Computed properties of Pd3GeSi2 (P4/mmm)

This crystal was derived from Ru3GeSi2 (P4/mmm; itself made from RuSi by substitution) by replacing Ru by Pd.

How was it computed?
r2SCAN: meta-GGA DFT (our DFT code), gave the structure
PBEsol: plane-wave DFT (our DFT code), relaxed for itself

Computing times, on virtual CPUs of a shared AMD EPYC server
Method | k-points | One run
r2SCAN (our DFT code) | 14×14×5 | 50 s on 1 CPU
PBEsol (our DFT code) | 14×14×5 | 32 s on 1 CPU
TM (VASP) | 14×14×5 | not given
HSE06 (our DFT code) | 11×11×4 | 30 s on 6 CPUs
One run is the wall time to compute the 6-atom cell from scratch, at fixed geometry with those k-points, plus any analysis of its bands, orbitals and charges, which differs between methods.

The plasma energy is the unscreened one, from the bands' slopes on the Fermi surface, which was sampled on a fine grid of its own, and not on the k-mesh. It is not the plasmon's energy, which is shifted by transitions between bands. Among metals that have been measured, Drude fits to optical data mostly come within 10% of such values for simple and noble metals. They are up to about 40% lower for transition metals and their compounds, and lower still for strongly correlated ones. The mean over directions is a root mean square. The product ρλ of resistivity and mean free path follows from the Fermi surface alone, which was sampled on a fine grid of its own, and not on the k-mesh. It assumes one mean free path λ for all electrons, and gives neither ρ nor λ by itself. The smaller it is, the less resistivity a thin film's or wire's surfaces add. As a guide to real films it is rough: among metals that have been measured, fits to resistivity against thickness match it for some, and are larger for most, at times tenfold. The mean over directions is a harmonic one.

What does the calculation predict?
Property | Method and value
Formation energy (eV/atom) | r2SCAN gives −0.217, PBEsol gives −0.371
Volume per atom (Å³) | r2SCAN gives 14.83, PBEsol gives 14.55
Drude plasma energy (mean over directions), in eV | r2SCAN gives 6.23, PBEsol gives 6.12
Resistivity times mean free path, ρλ (mean over directions), in 10⁻¹⁶ Ω m² | r2SCAN gives 10.33, PBEsol gives 10.31

It has no band gap in r2SCAN. It has none in HSE06 either.

What is known of its stability?
At 0 K, PBEsol finds an imaginary vibration in a supercell of 192 atoms, which may only come from too few k-points.

Where are the atoms?
Tetragonal, P4/mmm (No. 123), with a = 2.970 Å, c = 10.090 Å
Si 2h (1/2, 1/2, 0.3415)
Ge 1c (1/2, 1/2, 0)
Pd 2g (0, 0, 0.2066), 1b (0, 0, 1/2)